CaLiBi (P4/nmm)

This crystal was modelled from MgCuBi (P4/nmm; itself made from MgCuAs by substitution) by replacing Cu by Li, then replacing Mg by Ca.

The geometry is from PBEsol (420 eV cutoff) under symmetry constraints. Single-point runs followed with the hybrid HSE06. Values from the machine-learned potential PET-OMat-S and r2SCAN follow a separate relaxation.

Computing times, on virtual CPUs of a shared Intel Xeon (Granite Rapids) server
Method | k-points | One run
PBEsol | 9×9×6 | 18 s on 1 CPU
r2SCAN | 9×9×6 | 52 s on 1 CPU
HSE06 | 5×5×3 | 2.3 min on 1 CPU
PET-OMat-S | n/a | under 1 s on 1 CPU
One run is the wall time to compute the 6-atom cell from scratch, at fixed geometry with those k-points, plus any analysis of its bands, orbitals and charges, which differs between methods.

Spin-orbit coupling is left out of the properties listed below, though the crystal holds Bi.

The crystal is tetragonal (P4/nmm). Its primitive cell in extended XYZ format, in Å:
6
Lattice="4.5621 0 0 0 4.5621 0 0 0 7.4304" pbc="T T T"
Ca 0 2.281 2.442
Ca 2.281 0 4.988
Li 2.281 2.281 0
Li 0 0 0
Bi 0 2.281 5.666
Bi 2.281 0 1.765

Property | PBEsol | HSE06 | PET-OMat-S | r2SCAN
Band gap (eV) | 0.68 | 1.28 | n/a | 1.11
Formation energy (eV/atom) | −0.829 | n/a | −0.777 | −0.944
Volume per atom (Å³) | 25.78 | n/a | 26.88 | 26.50
Bulk modulus (GPa) | 35 | n/a | 31 | n/a
Harmonic-mean hole mass (m_e) | 0.16 | n/a | n/a | 0.21
Shear modulus (GPa) | 25 | n/a | 23 | n/a
Debye temperature from elasticity (K) | 237 | n/a | 229 | n/a
Highest TO phonon at Γ (cm⁻¹) | 356 | n/a | 346 | 355

In PBEsol the gap is nearly direct.

At 0 K, PBEsol finds no imaginary vibration at the zone centre.